Relaxed structures: CoFe

Films of CoFe with (010) faces were cut to different thicknesses. Each has the bulk's composition, and bare surfaces. Indices refer to the conventional cell of the ordered crystal (Cmmm). On the cubic axes of the simpler crystal in which Fe and Co aren't told apart, (010) is of the type {110}. The in-plane lattice was held at the bulk's, and all atoms relaxed.

The (010) surface of CoFe (Cmmm), 6.1 Å film, spin-polarized, relaxed in PBE (VASP):
6
Lattice="3.9972 0 0 0 2.8248 0 0 0 17.0353" pbc="T T F"
Fe 1.999 0 6.476
Co 0 1.412 6.597
Co 0 0 8.518
Fe 1.999 1.412 8.518
Co 0 1.412 10.438
Fe 1.999 0 10.559

The (010) surface of CoFe (Cmmm), 10.1 Å film, spin-polarized, relaxed in PBE (VASP):
10
Lattice="3.9972 0 0 0 2.8248 0 0 0 21.0707" pbc="T T F"
Fe 1.999 0 6.446
Co 0 1.412 6.605
Co 0 0 8.517
Fe 1.999 1.412 8.497
Fe 1.999 0 10.535
Co 0 1.412 10.535
Co 0 0 12.553
Fe 1.999 1.412 12.574
Co 0 1.412 14.466
Fe 1.999 0 14.625
